Crystal record: LaPdGa2 (Cmmm)

The starting structure is that of LaNiGa2 (Cmmm), with Ni replaced by Pd.

How was it computed?
The geometry is from PBE (Quantum ESPRESSO, 50 Ry cutoff) under symmetry constraints. Values from the machine-learned potential MACE-MPA-0 follow a separate relaxation.

Computing times, on virtual CPUs of a shared server
Method | k-points | One run
PBE (Quantum ESPRESSO) | 8×8×8 | 5.7 min on 16 CPUs
MACE-MPA-0 | n/a | under 1 s on 1 CPU
One run is the wall time to compute the 8-atom cell from scratch, at fixed geometry with those k-points, plus any analysis of its bands, orbitals and charges, which differs between methods.

The density of states is a broadened average over interpolated bands, and can be 20% or more from the value at the Fermi level itself. The k-mesh alone can make changes of about 3% in the density of states, so its trend here is hardly resolved.

Where are the atoms?
data_LaPdGa2
_symmetry_space_group_name_H-M 'Cmmm'
_symmetry_Int_Tables_number 65
_cell_length_a 4.332
_cell_length_b 18.489
_cell_length_c 4.336
_cell_angle_alpha 90
_cell_angle_beta 90
_cell_angle_gamma 90
loop_
_atom_site_label
_atom_site_fract_x
_atom_site_fract_y
_atom_site_fract_z
Ga1 0 0.5 0
Ga2 0 0 0.5
Ga3 0 0.2861 0.5
Pd1 0 0.4223 0.5
La1 0 0.1434 0

What does the calculation predict?
Property | Method and value
Formation energy (eV/atom) | PBE gives −0.762, MACE-MPA-0 gives −0.773
Volume per atom (Å³) | PBE gives 21.70, MACE-MPA-0 gives 21.70
Bulk modulus (GPa) | MACE-MPA-0 gives 71
Density of states at E_F (states/eV per atom) | PBE gives 0.63

It has no band gap in PBE, and the states at the Fermi level are mainly Ga p and La d.

What is known of its stability?
At 0 K, MACE-MPA-0 finds no imaginary vibration in a supercell of 32 atoms.